Ir2NbMoO8 (Pm)

Ir2NbMoO8 was modelled from V2NbMoO8 (Pm; itself made from VO2 by substitution) by replacing V by Ir.

How was it computed?
VASP relaxed the cell in PBE, with PBE PAW potentials (O, Nb_sv, Mo_sv, Ir), a 520 eV cutoff, Gaussian smearing of 0.1 eV. A copy was also relaxed with the machine-learned potential PET-OMat-S.

Computing times, on virtual CPUs of a shared server
Method | k-points | One run
PBE (VASP) | 7×11×3 | 4.9 min on 8 CPUs
r2SCAN (VASP) | 7×11×3 | 19 min on 12 CPUs
PET-OMat-S | n/a | under 1 s on 1 CPU
One run is the wall time to compute the 12-atom cell from scratch, at fixed geometry with those k-points, plus any analysis of its bands, orbitals and charges, which differs between methods.

The density of states is a broadened average over interpolated bands, and can be 20% or more from the value at the Fermi level itself. PBE often misses the gap of magnetic compounds like this one. The spins were started parallel, and another order may lie lower. A review of the runs doubts the spin moment per atom, density of states and formation energy from PBEsol (Quantum ESPRESSO), as the run may have ended in a false, metastable or unconverged electronic or spin state.

Where are the atoms?
data_Ir2NbMoO8
_symmetry_space_group_name_H-M 'Pm'
_symmetry_Int_Tables_number 6
_cell_length_a 4.661
_cell_length_b 3.161
_cell_length_c 9.293
_cell_angle_alpha 90
_cell_angle_beta 90.19
_cell_angle_gamma 90
loop_
_atom_site_label
_atom_site_fract_x
_atom_site_fract_y
_atom_site_fract_z
O1 0.3048 0 0.8486
O2 0.6979 0 0.6523
O3 0.8019 0.5 0.9047
O4 0.1982 0.5 0.5965
O5 0.3076 0 0.347
O6 0.6841 0 0.1511
O7 0.8117 0.5 0.3991
O8 0.1849 0.5 0.1021
Ir1 0.9971 0 0.0072
Ir2 0.4996 0.5 0.2473
Nb1 0.504 0.5 0.755
Mo1 0.0083 0 0.4891

What does the calculation predict?
Formation energy (eV/atom): PBE gives −1.510
Spin moment per atom (μB): PBE gives 0.11
Volume per atom (Å³): PBE gives 11.41, PET-OMat-S gives 11.58
Density of states within 0.4 eV of E_F (states/eV per atom): PBE gives 0.44

It has no band gap in PBE, and the states at the Fermi level are mainly Ir d and O p. With 9×14×4 k-points in place of 7×11×3, PBE converged to another spin state. PBEsol in the program Quantum ESPRESSO disagrees on the density of states within 0.4 eV of E_F, giving 0.60 states/eV per atom. r2SCAN in the program VASP disagrees on the density of states within 0.4 eV of E_F, giving 0.31 states/eV per atom.

What is known of its stability?
At 0 K, PET-OMat-S finds it unstable, with imaginary vibration at the zone centre (down to 80i cm⁻¹).